Relaxed structures: Ge9Si

In Ge9Si, one Ge atom in 27 (site 3 of 9) was replaced by Ga or Sb. All runs used one cell of 30 atoms, in which the atoms and the lattice relaxed.

Ge9Si (Cm), relaxed in LDA (GPAW):
{"group": "Cm", "cell": {"a": 6.865, "b": 3.964, "c": 16.339, "beta": 98.04}, "sites": [["Ge", "2a", 0.0506, 0.5, 0.6517], ["Ge", "2a", 0.1009, 0.5, 0.8027], ["Ge", "2a", 0.1502, 0, 0.4506], ["Ge", "2a", 0.2004, 0, 0.6011], ["Ge", "2a", 0.2498, 0.5, 0.2494], ["Ge", "2a", 0.3, 0.5, 0.3999], ["Ge", "2a", 0.3494, 0, 0.0483], ["Ge", "2a", 0.3996, 0, 0.1988], ["Ge", "2a", 0.4992, 0.5, 0.9975], ["Si", "2a", 0.45, 0.5, 0.85]]}

Ga substituting for Ge (site 3 of 9) in Ge9Si (Cm), 1 in 27, relaxed in LDA (GPAW):
30
Lattice="-5.9426 -3.4298 -0.0009 -5.9435 3.4315 -0.0018 1.9774 -1.1417 -16.1966" pbc="T T T"
Ge -3.966 -2.284 -15.401
Ge -5.948 1.147 -15.399
Ge -1.986 1.146 -15.401
Ge -3.963 -2.285 -12.953
Ga -5.945 1.145 -12.984
Ge -1.983 1.144 -12.953
Ge -7.916 0.01 -12.172
Ge -3.98 0.011 -12.171
Ge -0.004 -0.012 -12.17
Ge -5.944 -3.415 -9.738
Ge -7.938 -0.006 -9.739
Ge -3.952 -0.005 -9.738
Ge -5.945 -1.131 -8.901
Ge -1.974 -1.147 -8.903
Ge -3.973 2.284 -8.901
Ge -5.944 -1.139 -6.464
Ge -1.979 -1.145 -6.469
Ge -3.966 2.286 -6.464
Ge -3.961 -2.285 -5.642
Ge -5.946 1.146 -5.633
Ge -1.982 1.142 -5.642
Ge -3.959 -2.284 -3.198
Ge -5.948 1.147 -3.192
Ge -1.982 1.141 -3.198
Si -5.938 -3.425 -2.429
Si -7.926 -0.005 -2.43
Si -3.968 0.004 -2.43
Ge -7.925 0.009 -0.042
Ge -3.955 -0.004 -0.042
Ge -0.007 -0.004 -0.04

Sb substituting for Ge (site 3 of 9) in Ge9Si (Cm), 1 in 27, relaxed in LDA (GPAW):
30
Lattice="-6.0096 -3.4671 -0.0004 -6.0118 3.4709 -0.0008 2.0022 -1.156 -16.1936" pbc="T T T"
Ge -6.013 1.16 -15.607
Ge -4.009 -2.309 -15.456
Ge -2.007 1.158 -15.456
Ge -4.007 -2.311 -13.013
Sb -6.011 1.158 -12.986
Ge -2.005 1.157 -13.013
Ge -6.011 -3.322 -12.088
Ge -8.141 -0.069 -12.089
Ge -3.883 -0.07 -12.087
Ge -6.009 -3.461 -9.651
Ge -8.019 -0.001 -9.651
Ge -4.003 -0.001 -9.65
Ge -6.011 -1.151 -8.865
Ge -2.001 -1.157 -8.869
Ge -4.011 2.313 -8.865
Ge -2 -1.158 -6.428
Ge -6.011 -1.15 -6.423
Ge -4.012 2.312 -6.423
Ge -4.006 -2.31 -5.643
Ge -6.014 1.16 -5.633
Ge -2.005 1.155 -5.643
Ge -4.003 -2.309 -3.195
Ge -6.015 1.161 -3.188
Ge -2.004 1.153 -3.195
Si -6.005 -3.462 -2.471
Si -8.016 -0.004 -2.471
Si -4.013 0.005 -2.471
Ge -5.983 -3.451 -0.082
Ge -8.015 -0.029 -0.082
Ge -4.033 0.016 -0.082
